Relaxed structures: RuRhAl2

In RuRhAl2, every Ru atom was replaced by Cu or Ir. Each began in the structure of RuRhAl2, and the atoms and the lattice relaxed within its symmetry.

CuRhAl2 (P4/mmm), relaxed in RPBE (Quantum ESPRESSO):
{"group": "P4/mmm", "cell": {"a": 4.269, "c": 3.015}, "sites": [["Al", "2f", 0, 0.5, 0], ["Cu", "1d", 0.5, 0.5, 0.5], ["Rh", "1b", 0, 0, 0.5]]}

IrRhAl2 (P4/mmm), relaxed in RPBE (Quantum ESPRESSO):
{"group": "P4/mmm", "cell": {"a": 4.285, "c": 3.013}, "sites": [["Al", "2f", 0, 0.5, 0], ["Ir", "1d", 0.5, 0.5, 0.5], ["Rh", "1b", 0, 0, 0.5]]}
